Relaxed structures: TiMnAl2

In TiMnAl2, a fraction x of the Al atoms was replaced by Ga. Every composition used one cell of 8 atoms with 4 of these sites, and the atoms and the lattice relaxed.

Ti2Mn2Al3Ga (I4mm), spin-polarized, relaxed in r2SCAN (doubtful):
{"group": "I4mm", "cell": {"a": 3.941, "c": 15.361}, "sites": [["Al", "2a", 0, 0, 0.3678], ["Al", "2a", 0, 0, 0.633], ["Al", "2a", 0, 0, 0.8676], ["Ga", "2a", 0, 0, 0.1305], ["Mn", "4b", 0, 0.5, 0.2498], ["Ti", "4b", 0, 0.5, 0.0008]]}

TiMnAlGa (I4/mmm), spin-polarized, relaxed in r2SCAN (doubtful):
{"group": "I4/mmm", "cell": {"a": 3.926, "c": 15.431}, "sites": [["Al", "4e", 0, 0, 0.3679], ["Ga", "4e", 0, 0, 0.1296], ["Mn", "4d", 0, 0.5, 0.25], ["Ti", "4c", 0, 0.5, 0]]}

TiMnAlGa (I4/mmm), spin-polarized, relaxed in HSE06 (doubtful):
{"group": "I4/mmm", "cell": {"a": 3.987, "c": 15.831}, "sites": [["Al", "4e", 0, 0, 0.3752], ["Ga", "4e", 0, 0, 0.1237], ["Mn", "4d", 0, 0.5, 0.25], ["Ti", "4c", 0, 0.5, 0]]}

Ti2Mn2AlGa3 (I4mm), spin-polarized, relaxed in r2SCAN (doubtful):
{"group": "I4mm", "cell": {"a": 3.931, "c": 15.349}, "sites": [["Al", "2a", 0, 0, 0.8683], ["Ga", "2a", 0, 0, 0.1303], ["Ga", "2a", 0, 0, 0.3707], ["Ga", "2a", 0, 0, 0.6299], ["Mn", "4b", 0, 0.5, 0.2494], ["Ti", "4b", 0, 0.5, 0.001]]}

TiMnGa2 (P4/mmm), spin-polarized, relaxed in PBEsol:
{"group": "P4/mmm", "cell": {"a": 2.742, "c": 7.402}, "sites": [["Ga", "2h", 0.5, 0.5, 0.2674], ["Mn", "1b", 0, 0, 0.5], ["Ti", "1a", 0, 0, 0]]}

TiMnGa2 (P4/mmm), spin-polarized, relaxed in r2SCAN (doubtful):
{"group": "P4/mmm", "cell": {"a": 2.785, "c": 7.636}, "sites": [["Ga", "2h", 0.5, 0.5, 0.2593], ["Mn", "1b", 0, 0, 0.5], ["Ti", "1a", 0, 0, 0]]}

TiMnGa2 (P4/mmm), spin-polarized, relaxed in HSE06 (doubtful):
{"group": "P4/mmm", "cell": {"a": 2.826, "c": 7.845}, "sites": [["Ga", "2h", 0.5, 0.5, 0.2484], ["Mn", "1b", 0, 0, 0.5], ["Ti", "1a", 0, 0, 0]]}
